Relaxed structures: BaS

Biaxial strain was applied to BaS in the (111) plane. Positive strain is tensile. The atoms and the rest of the lattice relaxed, so that the only stress is the imposed one.

BaS (Fm-3m), relaxed in mBEEF (VASP):
{"group": "Fm-3m", "cell": {"a": 6.446}, "sites": [["Ba", "4a", 0, 0, 0], ["S", "4b", 0, 0, 0.5]]}

BaS (Fm-3m), +0.8% biaxial strain in the (111) plane, relaxed in PBEsol (Quantum ESPRESSO):
{"group": "R-3m", "cell": {"a": 4.521, "c": 10.9}, "sites": [["Ba", "3a", 0, 0, 0], ["S", "3b", 0, 0, 0.5]]}

BaS (Fm-3m), +0.8% biaxial strain in the (111) plane, relaxed in LDA (GPAW):
{"group": "R-3m", "cell": {"a": 4.482, "c": 10.801}, "sites": [["Ba", "3a", 0, 0, 0], ["S", "3b", 0, 0, 0.5]]}

BaS (Fm-3m), +0.8% biaxial strain in the (111) plane, relaxed in mBEEF (VASP):
{"group": "R-3m", "cell": {"a": 4.595, "c": 11.091}, "sites": [["Ba", "3a", 0, 0, 0], ["S", "3b", 0, 0, 0.5]]}

BaS (Fm-3m), +1.6% biaxial strain in the (111) plane, relaxed in PBEsol (Quantum ESPRESSO):
{"group": "R-3m", "cell": {"a": 4.557, "c": 10.812}, "sites": [["Ba", "3a", 0, 0, 0], ["S", "3b", 0, 0, 0.5]]}

BaS (Fm-3m), +1.6% biaxial strain in the (111) plane, relaxed in LDA (GPAW):
{"group": "R-3m", "cell": {"a": 4.518, "c": 10.711}, "sites": [["Ba", "3a", 0, 0, 0], ["S", "3b", 0, 0, 0.5]]}

BaS (Fm-3m), +1.6% biaxial strain in the (111) plane, relaxed in mBEEF (VASP):
{"group": "R-3m", "cell": {"a": 4.631, "c": 11.016}, "sites": [["Ba", "3a", 0, 0, 0], ["S", "3b", 0, 0, 0.5]]}

BaS (Fm-3m), +2.4% biaxial strain in the (111) plane, relaxed in PBEsol (Quantum ESPRESSO):
{"group": "R-3m", "cell": {"a": 4.592, "c": 10.724}, "sites": [["Ba", "3a", 0, 0, 0], ["S", "3b", 0, 0, 0.5]]}

BaS (Fm-3m), +2.4% biaxial strain in the (111) plane, relaxed in LDA (GPAW):
{"group": "R-3m", "cell": {"a": 4.553, "c": 10.618}, "sites": [["Ba", "3a", 0, 0, 0], ["S", "3b", 0, 0, 0.5]]}

BaS (Fm-3m), +2.4% biaxial strain in the (111) plane, relaxed in mBEEF (VASP):
{"group": "R-3m", "cell": {"a": 4.668, "c": 10.94}, "sites": [["Ba", "3a", 0, 0, 0], ["S", "3b", 0, 0, 0.5]]}

BaS (Fm-3m), +2.4% biaxial strain in the (111) plane, other dimensions held, relaxed in PBEsol (Quantum ESPRESSO):
{"group": "R-3m", "cell": {"a": 4.592, "c": 10.986}, "sites": [["Ba", "3a", 0, 0, 0], ["S", "3b", 0, 0, 0.5]]}

BaS (Fm-3m), +2.4% biaxial strain in the (111) plane, other dimensions held, relaxed in LDA (GPAW):
{"group": "R-3m", "cell": {"a": 4.553, "c": 10.892}, "sites": [["Ba", "3a", 0, 0, 0], ["S", "3b", 0, 0, 0.5]]}

BaS (Fm-3m), +2.4% biaxial strain in the (111) plane, other dimensions held, relaxed in mBEEF (VASP):
{"group": "R-3m", "cell": {"a": 4.668, "c": 11.166}, "sites": [["Ba", "3a", 0, 0, 0], ["S", "3b", 0, 0, 0.5]]}
